Trigonal Li2ReNi3O8 from first principles

The starting structure is that of Li2V3WO8 (C2/c), with V replaced by Ni, and W replaced by Re.

VASP relaxed the atoms and the lattice in PBE+U, with PBE PAW potentials (Li_sv, O, Ni_pv, Re), a 520 eV cutoff, Gaussian smearing of 0.05 eV, U = 6.2 eV on Ni d and 5×5×3 k-points along the computed cell's own vectors. r2SCAN was run once at that geometry, with no U, from the same starting spins. The spins are collinear and spin–orbit coupling is left out, so no moment has an orbital part. An atom's moment is the part within a sphere round it, so the atoms' moments needn't add up to the cell's. In a test, such moments on V to Ni lay typically 0.2 to 0.4 μB from measured ordered moments. In a test, a search of spin orders like the one below ended with antiparallel spins for three in four known antiferromagnets, and with parallel ones for seven in eight ferromagnets.

Computing times, on virtual CPUs of a shared Intel Xeon server
Method | k-points | Work | Runs | Total CPU time
PBE+U (VASP) | 5×5×3 | 1 cell of 28 atoms, relaxed | 10 | 24 h
r2SCAN (VASP) | 5×5×3 | 1 cell of 28 atoms, fixed geometry | 1 | 5.5 h
A total includes any relaxation, mostly from another method's geometry, and further runs for band edges, spin states, other properties or references, whose cells and meshes can differ.

In a metal, r2SCAN tends to overstate moments. The PBE+U formation energy is against the pure elements, each relaxed by the same method but with no U on Ni. It includes the fitted corrections of Wang et al. (2021) that the Materials Project uses: −0.687 eV for each O and −2.541 eV for each Ni. In a test on known compounds, such values lay typically 0.05 eV per atom from measured enthalpies, and over 0.18 in one case of ten. It doesn't show whether the crystal is stable against other compounds.

Property | Method and value
Net spin moment of the 28-atom cell | PBE+U gives 10.00 μB, r2SCAN gives 10.00 μB
Formation energy | PBE+U gives −1.670 eV/atom
Volume | PBE+U gives 10.80 Å³ per atom

In PBE+U the state given has parallel spins, and no gap or one of under 0.1 eV. Its spins started with sizes of 1 μB on Ni and 1 μB on Re. The crystal was first relaxed from a start with parallel spins, and two other patterns of signs were then tried at that geometry. The first state is the one given. The nearest other had antiparallel spins that don't cancel, with a net moment of 6.04 μB for this cell, and lay 17 meV per atom of Ni above it. An order that wasn't tried may lie lower. The relaxation kept the symmetry of the atoms and their starting spins. Any distortions of under 0.02 Å were then averaged out. The crystal started in the space group C2/c and ended in R-3m.

The crystal is trigonal (R-3m). Its 28-atom cell in fractional coordinates:
a, b, c = 6.027, 6.027, 10.276 Å; α, β, γ = 106.51°, 106.51°, 58.97°
Li 0.4553 0.9553 0.8184
Li 0.9553 0.4553 0.3184
Li 0.5447 0.0447 0.1816
Li 0.0447 0.5447 0.6816
O 0.6553 0.1553 0.8851
O 0.1553 0.6553 0.3851
O 0.3447 0.8447 0.1149
O 0.8447 0.3447 0.6149
O 0.8858 0.3858 0.1118
O 0.3858 0.8858 0.6118
O 0.661 0.6106 0.887
O 0.161 0.1106 0.387
O 0.1106 0.161 0.887
O 0.6106 0.661 0.387
O 0.8894 0.839 0.113
O 0.3894 0.339 0.613
O 0.339 0.3894 0.113
O 0.839 0.8894 0.613
O 0.1142 0.6142 0.8882
O 0.6142 0.1142 0.3882
Ni 0.5 0.5 0
Ni 0.5 0.5 0.5
Ni 0.75 0.25 0.75
Ni 0 0 0.5
Ni 0 0 0
Ni 0.25 0.75 0.25
Re 0 0.5 0
Re 0.5 0 0.5

Spin moments in μB, in the same order of atoms:
PBE+U: 0.00 0.00 0.00 0.00 −0.17 −0.17 −0.17 −0.17 0.02 0.02 0.02 0.02 0.02 0.02 0.02 0.02 0.02 0.02 0.02 0.02 1.63 1.63 1.65 1.63 1.63 1.65 0.30 0.30
r2SCAN: 0.00 0.00 0.00 0.00 −0.06 −0.06 −0.06 −0.06 0.08 0.08 0.08 0.08 0.08 0.08 0.08 0.08 0.08 0.08 0.08 0.08 1.36 1.36 1.39 1.36 1.36 1.39 0.44 0.44